Relaxed structures: SrMnO3

Biaxial strain was applied to SrMnO3 in the (001) plane. Positive strain is tensile. Indices refer to the conventional cell of the ordered crystal (C2221). The atoms and the rest of the lattice relaxed, so that the only stress is the imposed one.

SrMnO3 (C2221), -1.5% biaxial strain in the (001) plane, spin-polarized, not the ground state, relaxed in PBEsol (VASP):
{"group": "C222_1", "cell": {"a": 5.355, "b": 9.235, "c": 9.146}, "sites": [["Mn", "8c", 0.0156, 0.3321, 0.3865], ["O", "4a", 0.0506, 0.5, 0.5], ["O", "4b", 0, 0.1772, 0.25], ["O", "8c", 0.1995, 0.2496, 0.9801], ["O", "8c", 0.2301, 0.4091, 0.2333], ["Sr", "4a", 0.0232, 0, 0.5], ["Sr", "4b", 0, 0.3382, 0.75]]}

SrMnO3 (C2221), +1.5% biaxial strain in the (001) plane, spin-polarized, not the ground state, relaxed in PBEsol (VASP):
{"group": "C222_1", "cell": {"a": 5.518, "b": 9.516, "c": 9.004}, "sites": [["Mn", "8c", 0.0155, 0.3322, 0.8883], ["O", "4a", 0.0536, 0.5, 0], ["O", "4b", 0, 0.181, 0.75], ["O", "8c", 0.1975, 0.2479, 0.4798], ["O", "8c", 0.2243, 0.408, 0.7317], ["Sr", "4a", 0.0186, 0, 0], ["Sr", "4b", 0, 0.3401, 0.25]]}

SrMnO3 (C2221), +3% biaxial strain in the (001) plane, spin-polarized, not the ground state, relaxed in PBEsol (VASP):
{"group": "C222_1", "cell": {"a": 5.6, "b": 9.657, "c": 8.939}, "sites": [["Mn", "8c", 0.016, 0.3322, 0.8892], ["O", "4a", 0.0566, 0.5, 0], ["O", "4b", 0, 0.1828, 0.75], ["O", "8c", 0.1948, 0.247, 0.4791], ["O", "8c", 0.2212, 0.4074, 0.7303], ["Sr", "4a", 0.0162, 0, 0], ["Sr", "4b", 0, 0.3418, 0.25]]}

SrMnO3 (C2221), +3% biaxial strain in the (001) plane, other dimensions held, spin-polarized, not the ground state, relaxed in PBEsol (VASP):
{"group": "C222_1", "cell": {"a": 5.6, "b": 9.657, "c": 9.073}, "sites": [["Mn", "8c", 0.0161, 0.3323, 0.8886], ["O", "4a", 0.0574, 0.5, 0], ["O", "4b", 0, 0.1836, 0.75], ["O", "8c", 0.1935, 0.2478, 0.4789], ["O", "8c", 0.2204, 0.4073, 0.7301], ["Sr", "4a", 0.0176, 0, 0], ["Sr", "4b", 0, 0.3413, 0.25]]}
